Relaxed structures: MgSc2In

In MgSc2In, every In atom was replaced by Ga, Cd or Sn. Each began in the structure of MgSc2In, and the atoms and the lattice relaxed within its symmetry.

MgSc2In (P4/mmm), relaxed in LDA (VASP):
{"group": "P4/mmm", "cell": {"a": 4.473, "c": 4.183}, "sites": [["In", "1c", 0.5, 0.5, 0], ["Mg", "1a", 0, 0, 0], ["Sc", "2e", 0, 0.5, 0.5]]}

MgSc2In (P4/mmm), relaxed in SG4 (VASP):
{"group": "P4/mmm", "cell": {"a": 4.561, "c": 4.221}, "sites": [["In", "1c", 0.5, 0.5, 0], ["Mg", "1a", 0, 0, 0], ["Sc", "2e", 0, 0.5, 0.5]]}

MgSc2In (P4/mmm), relaxed in LAK (VASP):
{"group": "P4/mmm", "cell": {"a": 4.615, "c": 4.351}, "sites": [["In", "1c", 0.5, 0.5, 0], ["Mg", "1a", 0, 0, 0], ["Sc", "2e", 0, 0.5, 0.5]]}

MgSc2Ga (P4/mmm), relaxed in PBEsol (our DFT code) (doubtful: two programs disagree under PBEsol):
{"group": "P4/mmm", "cell": {"a": 4.539, "c": 3.851}, "sites": [["Ga", "1c", 0.5, 0.5, 0], ["Mg", "1a", 0, 0, 0], ["Sc", "2e", 0, 0.5, 0.5]]}

MgSc2Ga (P4/mmm), relaxed in LDA (VASP):
{"group": "P4/mmm", "cell": {"a": 4.444, "c": 3.862}, "sites": [["Ga", "1c", 0.5, 0.5, 0], ["Mg", "1a", 0, 0, 0], ["Sc", "2e", 0, 0.5, 0.5]]}

MgSc2Ga (P4/mmm), relaxed in LAK (VASP):
{"group": "P4/mmm", "cell": {"a": 4.659, "c": 3.851}, "sites": [["Ga", "1c", 0.5, 0.5, 0], ["Mg", "1a", 0, 0, 0], ["Sc", "2e", 0, 0.5, 0.5]]}

MgSc2Ga (P4/mmm), relaxed in HSE06 (our DFT code):
{"group": "P4/mmm", "cell": {"a": 4.493, "c": 4.067}, "sites": [["Ga", "1c", 0.5, 0.5, 0], ["Mg", "1a", 0, 0, 0], ["Sc", "2e", 0, 0.5, 0.5]]}

MgSc2Cd (P4/mmm), relaxed in PBEsol (our DFT code):
{"group": "P4/mmm", "cell": {"a": 4.844, "c": 3.688}, "sites": [["Cd", "1c", 0.5, 0.5, 0], ["Mg", "1a", 0, 0, 0], ["Sc", "2e", 0, 0.5, 0.5]]}

MgSc2Cd (P4/mmm), relaxed in LDA (VASP):
{"group": "P4/mmm", "cell": {"a": 4.755, "c": 3.678}, "sites": [["Cd", "1c", 0.5, 0.5, 0], ["Mg", "1a", 0, 0, 0], ["Sc", "2e", 0, 0.5, 0.5]]}

MgSc2Cd (P4/mmm), relaxed in LAK (VASP):
{"group": "P4/mmm", "cell": {"a": 5.0, "c": 3.718}, "sites": [["Cd", "1c", 0.5, 0.5, 0], ["Mg", "1a", 0, 0, 0], ["Sc", "2e", 0, 0.5, 0.5]]}

MgSc2Cd (P4/mmm), relaxed in HSE06 (our DFT code):
{"group": "P4/mmm", "cell": {"a": 4.912, "c": 3.721}, "sites": [["Cd", "1c", 0.5, 0.5, 0], ["Mg", "1a", 0, 0, 0], ["Sc", "2e", 0, 0.5, 0.5]]}

MgSc2Sn (P4/mmm), relaxed in LDA (VASP):
{"group": "P4/mmm", "cell": {"a": 4.447, "c": 4.225}, "sites": [["Mg", "1a", 0, 0, 0], ["Sc", "2e", 0, 0.5, 0.5], ["Sn", "1c", 0.5, 0.5, 0]]}

MgSc2Sn (P4/mmm), relaxed in SG4 (VASP):
{"group": "P4/mmm", "cell": {"a": 4.506, "c": 4.272}, "sites": [["Mg", "1a", 0, 0, 0], ["Sc", "2e", 0, 0.5, 0.5], ["Sn", "1c", 0.5, 0.5, 0]]}

MgSc2Sn (P4/mmm), relaxed in LAK (VASP):
{"group": "P4/mmm", "cell": {"a": 4.58, "c": 4.362}, "sites": [["Mg", "1a", 0, 0, 0], ["Sc", "2e", 0, 0.5, 0.5], ["Sn", "1c", 0.5, 0.5, 0]]}

MgSc2Cd (P4/mmm), held on the lattice of MgSc2In, relaxed in r2SCAN (our DFT code):
{"group": "P4/mmm", "cell": {"a": 4.575, "c": 4.286}, "sites": [["Cd", "1c", 0.5, 0.5, 0], ["Mg", "1a", 0, 0, 0], ["Sc", "2e", 0, 0.5, 0.5]]}

MgSc2Cd (P4/mmm), held on the lattice of MgSc2In, relaxed in PBEsol (our DFT code):
{"group": "P4/mmm", "cell": {"a": 4.544, "c": 4.219}, "sites": [["Cd", "1c", 0.5, 0.5, 0], ["Mg", "1a", 0, 0, 0], ["Sc", "2e", 0, 0.5, 0.5]]}

MgSc2Cd (P4/mmm), held on the lattice of MgSc2In, relaxed in LDA (VASP):
{"group": "P4/mmm", "cell": {"a": 4.473, "c": 4.183}, "sites": [["Cd", "1c", 0.5, 0.5, 0], ["Mg", "1a", 0, 0, 0], ["Sc", "2e", 0, 0.5, 0.5]]}

MgSc2Cd (P4/mmm), held on the lattice of MgSc2In, relaxed in LAK (VASP):
{"group": "P4/mmm", "cell": {"a": 4.615, "c": 4.351}, "sites": [["Cd", "1c", 0.5, 0.5, 0], ["Mg", "1a", 0, 0, 0], ["Sc", "2e", 0, 0.5, 0.5]]}

MgSc2Cd (P4/mmm), held on the lattice of MgSc2In, relaxed in HSE06 (our DFT code):
{"group": "P4/mmm", "cell": {"a": 4.571, "c": 4.31}, "sites": [["Cd", "1c", 0.5, 0.5, 0], ["Mg", "1a", 0, 0, 0], ["Sc", "2e", 0, 0.5, 0.5]]}
